Computed properties of Nb3WSi8 (Immm)

Nb3WSi8 was modelled from WSi2 (I4/mmm) by replacing 75% of the W by Mo in an ordered pattern, then replacing Mo by Nb.

How was it computed?
PBE: plane-wave DFT, gave the structure
MACE-MPA-0: machine-learned potential, relaxed for itself

Computing times, on virtual CPUs of a shared Intel Xeon (Granite Rapids) server
Method | k-points | One run
PBE | 8×8×8 | 2.1 min on 1 CPU
r2SCAN | 8×8×8 | 4 min on 2 CPUs
MACE-MPA-0 | n/a | under 1 s on 1 CPU
One run is the wall time to compute the 12-atom cell from scratch, at fixed geometry with those k-points, plus any analysis of its bands, orbitals and charges, which differs between methods.

The density of states is a broadened average over interpolated bands, and can be 20% or more from the value at the Fermi level itself.

Where are the atoms?
{"space_group": "Immm (No. 71)", "abc_angstrom": [4.623, 8.145, 9.25], "angles": [90, 90, 90], "sites": [["Si", "4h", 0, 0.166, 0.5], ["Si", "4g", 0, 0.1687, 0], ["Si", "8l", 0, 0.3323, 0.2482], ["Nb", "4i", 0, 0, 0.2496], ["W", "2d", 0, 0.5, 0], ["Nb", "2b", 0.5, 0, 0]]}

What does the calculation predict?
Formation energy (eV/atom): PBE gives −0.435, MACE-MPA-0 gives −0.446
Volume per atom (Å³): PBE gives 14.51, MACE-MPA-0 gives 14.29
Bulk modulus (GPa): MACE-MPA-0 gives 201
Density of states within 0.4 eV of E_F (states/eV per atom): PBE gives 0.28

It has no band gap in PBE.

What is known of its stability?
At 0 K, MACE-MPA-0 finds no imaginary vibration in a supercell of 24 atoms.